Relaxed structures: KMgBi

In KMgBi, every Mg atom was replaced by Ca, Zn or Cd. Each began in the structure of KMgBi, and the atoms and the lattice relaxed within its symmetry.

KMgBi (P4/nmm), relaxed in PBEsol+D3(BJ) (GPAW):
{"group": "P4/nmm", "origin": 2, "cell": {"a": 4.763, "c": 8.13}, "sites": [["Bi", "2c", 0.25, 0.25, 0.7867], ["K", "2c", 0.25, 0.25, 0.3511], ["Mg", "2a", 0.25, 0.75, 0]]}

KCaBi (P4/nmm), relaxed in PBEsol+D3(BJ) (GPAW):
{"group": "P4/nmm", "origin": 2, "cell": {"a": 5.204, "c": 8.218}, "sites": [["Bi", "2c", 0.25, 0.25, 0.7828], ["Ca", "2a", 0.25, 0.75, 0], ["K", "2c", 0.25, 0.25, 0.3635]]}

KCaBi (P4/nmm), relaxed in LDA (SIESTA):
{"group": "P4/nmm", "origin": 2, "cell": {"a": 5.226, "c": 8.226}, "sites": [["Bi", "2c", 0.25, 0.25, 0.7862], ["Ca", "2a", 0.25, 0.75, 0], ["K", "2c", 0.25, 0.25, 0.3633]]}

KZnBi (P4/nmm), relaxed in PBEsol+D3(BJ) (GPAW):
{"group": "P4/nmm", "origin": 2, "cell": {"a": 4.611, "c": 7.806}, "sites": [["Bi", "2c", 0.25, 0.25, 0.7936], ["K", "2c", 0.25, 0.25, 0.3353], ["Zn", "2a", 0.25, 0.75, 0]]}

KZnBi (P4/nmm), relaxed in LDA (SIESTA):
{"group": "P4/nmm", "origin": 2, "cell": {"a": 4.635, "c": 7.856}, "sites": [["Bi", "2c", 0.25, 0.25, 0.7943], ["K", "2c", 0.25, 0.25, 0.3332], ["Zn", "2a", 0.25, 0.75, 0]]}

KCdBi (P4/nmm), relaxed in PBEsol+D3(BJ) (GPAW):
{"group": "P4/nmm", "origin": 2, "cell": {"a": 4.759, "c": 8.063}, "sites": [["Bi", "2c", 0.25, 0.25, 0.7768], ["Cd", "2a", 0.25, 0.75, 0], ["K", "2c", 0.25, 0.25, 0.3377]]}

KCdBi (P4/nmm), relaxed in r2SCAN (VASP):
{"group": "P4/nmm", "origin": 2, "cell": {"a": 4.935, "c": 8.367}, "sites": [["Bi", "2c", 0.25, 0.25, 0.7849], ["Cd", "2a", 0.25, 0.75, 0], ["K", "2c", 0.25, 0.25, 0.3348]]}

KCdBi (P4/nmm), relaxed in LDA (SIESTA):
{"group": "P4/nmm", "origin": 2, "cell": {"a": 4.794, "c": 8.11}, "sites": [["Bi", "2c", 0.25, 0.25, 0.7777], ["Cd", "2a", 0.25, 0.75, 0], ["K", "2c", 0.25, 0.25, 0.332]]}

KCdBi (P4/nmm), held on the lattice of KMgBi, relaxed in PBEsol (VASP):
{"group": "P4/nmm", "origin": 2, "cell": {"a": 4.865, "c": 8.365}, "sites": [["Bi", "2c", 0.25, 0.25, 0.7848], ["Cd", "2a", 0.25, 0.75, 0], ["K", "2c", 0.25, 0.25, 0.3345]]}

KCdBi (P4/nmm), held on the lattice of KMgBi, relaxed in PBEsol+D3(BJ) (GPAW):
{"group": "P4/nmm", "origin": 2, "cell": {"a": 4.762, "c": 8.13}, "sites": [["Bi", "2c", 0.25, 0.25, 0.7781], ["Cd", "2a", 0.25, 0.75, 0], ["K", "2c", 0.25, 0.25, 0.338]]}

KCdBi (P4/nmm), held on the lattice of KMgBi, relaxed in LDA (SIESTA):
{"group": "P4/nmm", "origin": 2, "cell": {"a": 4.794, "c": 8.223}, "sites": [["Bi", "2c", 0.25, 0.25, 0.7798], ["Cd", "2a", 0.25, 0.75, 0], ["K", "2c", 0.25, 0.25, 0.3322]]}
